Crystal record: NaAgTa2N4 (P1)

NaAgTa2N4 was modelled from NaTaN2 (I-42d) by replacing 50% of the Na by Ag in an ordered pattern, then rearranging the Ag and Na atoms into a pattern of space group P1.

Structure relaxed by HSE06 in the program VASP. Relaxed separately: r2SCAN (VASP).

Computing times, on virtual CPUs of a shared Intel Xeon server
Method | k-points | One run
HSE06 (VASP) | 2×2×2 | 17 min on 16 CPUs
r2SCAN (VASP) | 4×4×4 | 3.8 min on 16 CPUs
G0W0@r2SCAN (VASP) | 3×3×1 | 62 min on 16 CPUs
evGW0@r2SCAN (VASP) | 2×2×1 | 30 min on 16 CPUs
One run is the wall time to compute the 24-atom cell from scratch, at fixed geometry with those k-points, plus any analysis of its bands, orbitals and charges, which differs between methods. Semilocal runs correct the energies, forces and stresses of HSE06 (VASP) for a coarse k-mesh, and a single run's time leaves them out.

The HSE06 k-mesh is coarse, which can put its gap about 0.1 eV off.

Property | HSE06 | r2SCAN
Band gap (eV) | 2.76 | 1.93
Formation energy (eV/atom) | −0.734 | −0.850
Volume per atom (Å³) | 15.24 | 15.17

In HSE06 the gap is indirect; the conduction edge is mainly Ta d. The self-consistent evGW0@r2SCAN in the program VASP gives a band gap of 2.66 eV.

At 0 K, the machine-learned potential PET-OMAD-S finds no imaginary vibration at the zone centre.

The crystal is triclinic (P1). Its primitive cell in POSCAR format:
NaAgTa2N4
1.0
-2.5955 -2.5951 -4.5197
-2.5985 -2.5976 4.5228
-10.3892 5.1939 0.0019
N Ag Na Ta
12 3 3 6
Direct
0.4288 0.1793 0.9755
0.764 0.5079 0.3092
0.104 0.8444 0.6389
0.49 0.7312 0.8625
0.8185 0.0692 0.1926
0.1549 0.4019 0.5287
0.8265 0.5736 0.0278
0.1596 0.9033 0.3584
0.4919 0.2336 0.6961
0.2675 0.5148 0.1435
0.6044 0.8512 0.472
0.9349 0.1769 0.8079
0.415 0.915 0.1651
0.7537 0.25 0.5017
0.9967 0.997 0.003
0.0876 0.5807 0.8361
0.3358 0.331 0.3352
0.6738 0.6673 0.6654
0.5855 0.0779 0.8371
0.92 0.4179 0.1676
0.2557 0.751 0.4987
0.5027 0.5007 0.0038
0.8375 0.8325 0.3321
0.1712 0.1636 0.6672